Trigonal ReZr2S2Se4 from first principles

ReZr2S2Se4 was derived from TaMo2S2Se4 (P3m1) by replacing Mo by Ti, then replacing Ta by Re, then replacing Ti by Zr.

Method
VASP relaxed the cell in r2SCAN+rVV10, with PBE PAW potentials (S, Se, Zr_sv, Re), a 500 eV cutoff, Gaussian smearing of 0.1 eV. A copy was also relaxed with rev-vdW-DF2 (VASP).

Computing times, on virtual CPUs of a shared Intel Xeon server
Method | k-points | One run
r2SCAN+rVV10 (VASP) | 11×11×2 | 4.2 min on 4 CPUs
rev-vdW-DF2 (VASP) | 11×11×2 | 2.2 min on 8 CPUs
TASK (VASP) | 11×11×2 | 8.3 min on 1 CPU
One run is the wall time to compute the 9-atom cell from scratch, at fixed geometry with those k-points, plus any analysis of its bands, orbitals and charges, which differs between methods.

A machine-learned potential finds that this structure, once disturbed, distorts and gains at least 15 meV per atom. The formation energy's elemental references include the S8 molecule. The density of states is a broadened average over interpolated bands, and can be 20% or more from the value at the Fermi level itself.

Structure
data_ReZr2S2Se4
_symmetry_space_group_name_H-M 'P3m1'
_symmetry_Int_Tables_number 156
_cell_length_a 3.534
_cell_length_b 3.534
_cell_length_c 19.607
_cell_angle_alpha 90
_cell_angle_beta 90
_cell_angle_gamma 120
loop_
_atom_site_label
_atom_site_fract_x
_atom_site_fract_y
_atom_site_fract_z
S1 0.3333 0.6667 0.0689
S2 0.3333 0.6667 0.9285
Se1 0 0 0.5948
Se2 0 0 0.7703
Se3 0.3333 0.6667 0.2551
Se4 0.3333 0.6667 0.4307
Zr1 0 0 0.3429
Zr2 0.3333 0.6667 0.6823
Re1 0 0 0.9988

Properties
Property | Method and value
Formation energy (eV/atom) | r2SCAN+rVV10 gives −0.966, rev-vdW-DF2 gives −0.853
Volume per atom (Å³) | r2SCAN+rVV10 gives 23.56, rev-vdW-DF2 gives 23.18
Density of states at E_F (states/eV per atom) | r2SCAN+rVV10 gives 0.32, rev-vdW-DF2 gives 0.37

It has no band gap in r2SCAN+rVV10, and the states at the Fermi level are mainly Re d and Zr d.